Computed properties of Cd3HgSTe3 (Imm2)

This crystal was built from Cd3HgSeTe3 (R3m; itself made from CdTe by substitution) by replacing Se by S, then rearranging the Cd and Hg atoms into a pattern of space group Imm2.

LDA: plane-wave DFT (GPAW), gave the structure
HSE06: hybrid DFT (VASP), at the LDA geometry
MACE-MPA-0: machine-learned potential, relaxed for itself

Computing times, on virtual CPUs of a shared server
Method | k-points | One run
LDA (GPAW) | 3×3×3 | 4.3 min on 6 CPUs
r2SCAN (VASP) | 3×3×3 | not given
HSE06 (VASP) | 2×2×2 | not given
MACE-MPA-0 | n/a | under 1 s on 1 CPU
One run is the wall time to compute the 16-atom cell from scratch, at fixed geometry with those k-points, plus any analysis of its bands, orbitals and charges, which differs between methods.

Spin-orbit coupling is left out of the properties listed below, though the crystal holds Hg and Te. The formation energy's elemental references include the S8 molecule.

The crystal is orthorhombic (Imm2). Its primitive cell in POSCAR format:
Cd3HgSTe3
1.0
-4.3756 2.5509 -7.2148
-0.0164 5.1011 7.1987
4.4472 2.5486 -7.1812
S Cd Hg Te
2 6 2 6
Direct
0.8765 0.1224 0.8776
0.3752 0.6211 0.3789
0.9959 0.4733 0.9899
0.4931 0.971 0.4931
0.9959 0.0101 0.5267
0.4931 0.5069 0.029
0.5232 0.0063 0.9937
0.9976 0.0063 0.9937
0.0157 0.5035 0.4965
0.4995 0.5035 0.4965
0.3793 0.1252 0.8748
0.8826 0.6285 0.3715
0.8755 0.1199 0.3755
0.3772 0.6245 0.8801
0.8755 0.6245 0.8801
0.3772 0.1199 0.3755

Band gap (eV): LDA gives 0.11, HSE06 gives 1.09
Formation energy (eV/atom): LDA gives −0.353, MACE-MPA-0 gives −0.420
Volume per atom (Å³): LDA gives 30.37, MACE-MPA-0 gives 33.86
Bulk modulus (GPa): MACE-MPA-0 gives 36

The LDA gap is so narrow that the bands may be crossed or inverted.

At 0 K, MACE-MPA-0 finds no imaginary vibration at the zone centre.